Monoclinic Hf2Ta6SiGe3 from first principles

Hf2Ta6SiGe3 was built from HfTa3Si2 (Fmm2) by replacing 75% of the Si by Ge in an ordered pattern.

VASP relaxed the cell in r2SCAN, with PBE PAW potentials (Si, Ge_d, Hf_pv, Ta_pv), a 500 eV cutoff, Gaussian smearing of 0.1 eV. A copy was also relaxed with the machine-learned potential SevenNet-0.

Computing times, on virtual CPUs of a shared Intel Xeon server
Method | k-points | One run
r2SCAN (VASP) | 6×5×5 | not given
r2SCAN (GPAW) | 6×5×5 | 3 min on 8 CPUs
r2SCAN-L (VASP) | 6×5×5 | not given
SevenNet-0 | n/a | under 1 s on 1 CPU
One run is the wall time to compute the 12-atom cell from scratch, at fixed geometry with those k-points, plus any analysis of its bands, orbitals and charges, which differs between methods.

The density of states is a broadened average over interpolated bands, and can be 20% or more from the value at the Fermi level itself.

data_Hf2Ta6SiGe3
_symmetry_space_group_name_H-M 'C2'
_symmetry_Int_Tables_number 5
_cell_length_a 8.936
_cell_length_b 8.838
_cell_length_c 5.187
_cell_angle_alpha 90
_cell_angle_beta 90.04
_cell_angle_gamma 90
loop_
_atom_site_label
_atom_site_fract_x
_atom_site_fract_y
_atom_site_fract_z
Ge1 0 0.8424 0.5
Ge2 0 0.3422 0
Ge3 0 0.8432 0
Si1 0 0.3426 0.5
Hf1 0.2479 0.2485 0.2512
Ta1 0.2462 0.4268 0.7463
Ta2 0.0913 0.0953 0.7459
Ta3 0.0917 0.5886 0.2526

At 0 K, SevenNet-0 finds no imaginary vibration in a supercell of 24 atoms.

Method | Formation energy (eV/atom) | Volume per atom (Å³) | Bulk modulus (GPa) | Density of states within 0.4 eV of E_F (states/eV per atom)
r2SCAN | −0.477 | 17.07 | n/a | 0.53
SevenNet-0 | −0.477 | 17.46 | 191 | n/a

It has no band gap in r2SCAN, and the states at the Fermi level are mainly Ta d.